Relaxed structures: MgZnW2O8

In MgZnW2O8, every Zn atom was replaced by Cu or Cd. Each began in the structure of MgZnW2O8, and the atoms and the lattice relaxed within its symmetry.

MgCdW2O8 (P2), relaxed in PBE (GPAW):
{"group": "P2", "cell": {"a": 4.898, "b": 5.884, "c": 5.056, "beta": 91.13}, "sites": [["Cd", "1c", 0.5, 0.3169, 0], ["Mg", "1d", 0.5, 0.682, 0.5], ["O", "2e", 0.1984, 0.0976, 0.1927], ["O", "2e", 0.2158, 0.8929, 0.694], ["O", "2e", 0.2494, 0.3754, 0.626], ["O", "2e", 0.2496, 0.6365, 0.1564], ["W", "1a", 0, 0.8201, 0], ["W", "1b", 0, 0.176, 0.5]]}

MgCdW2O8 (P2), held on the lattice of MgZnW2O8, relaxed in PBE (GPAW):
{"group": "P2", "cell": {"a": 4.734, "b": 5.776, "c": 4.968, "beta": 90.64}, "sites": [["Cd", "1c", 0.5, 0.3202, 0], ["Mg", "1d", 0.5, 0.6781, 0.5], ["O", "2e", 0.2058, 0.0939, 0.1919], ["O", "2e", 0.2248, 0.8954, 0.6927], ["O", "2e", 0.2509, 0.3838, 0.6275], ["O", "2e", 0.2512, 0.6302, 0.1613], ["W", "1a", 0, 0.8174, 0], ["W", "1b", 0, 0.1776, 0.5]]}
